Computed properties of CuPd2Hg (Fm-3m)

This crystal was modelled from TiPd2Zn (Fm-3m) by replacing Zn by Hg, then replacing Ti by Cu.

We optimised the atoms and lattice with plane-wave PBEsol in Quantum ESPRESSO, keeping the symmetry. We then ran rSCAN (VASP) on the result. For comparison we relaxed it with the machine-learned potential PET-OMAD-S and BLYP (VASP).

Computing times, on virtual CPUs of a shared server
Method | k-points | One run
PBEsol (Quantum ESPRESSO) | 9×9×9 | 2.2 min on 1 CPU
BLYP (VASP) | 9×9×9 | not given
rSCAN (VASP) | 9×9×9 | not given
PET-OMAD-S | n/a | under 1 s on 1 CPU
One run is the wall time to compute the 4-atom cell from scratch, at fixed geometry with those k-points, plus any analysis of its bands, orbitals and charges, which differs between methods.

The density of states is a broadened average over interpolated bands, and can be 20% or more from the value at the Fermi level itself. The Fermi velocity is from interpolated bands, which at times puts it 10 to 20% too low.

Formation energy (eV/atom): PBEsol gives −0.161, PET-OMAD-S gives −0.164, BLYP gives −0.012
Volume per atom (Å³): PBEsol gives 15.10, PET-OMAD-S gives 15.11, BLYP gives 17.23
Density of states at E_F (states/eV per atom): PBEsol gives 0.24, rSCAN gives 0.22, BLYP gives 0.26
Highest phonon at Γ (cm⁻¹): PET-OMAD-S gives 179
Mean Fermi velocity (10⁵ m/s): PBEsol gives 8.0, rSCAN gives 8.7, BLYP gives 7.8

It has no band gap in PBEsol.

At 0 K, PBEsol in the program VASP finds no imaginary vibration at the zone centre, though PET-OMAD-S finds almost no stiffness against one strain.

The crystal is cubic (Fm-3m). Its primitive cell in POSCAR format:
CuPd2Hg
1.0
0 3.1139 3.1139
3.1139 0 3.1139
3.1139 3.1139 0
Cu Hg Pd
1 1 2
Direct
0.5 0.5 0.5
0 0 0
0.25 0.25 0.25
0.75 0.75 0.75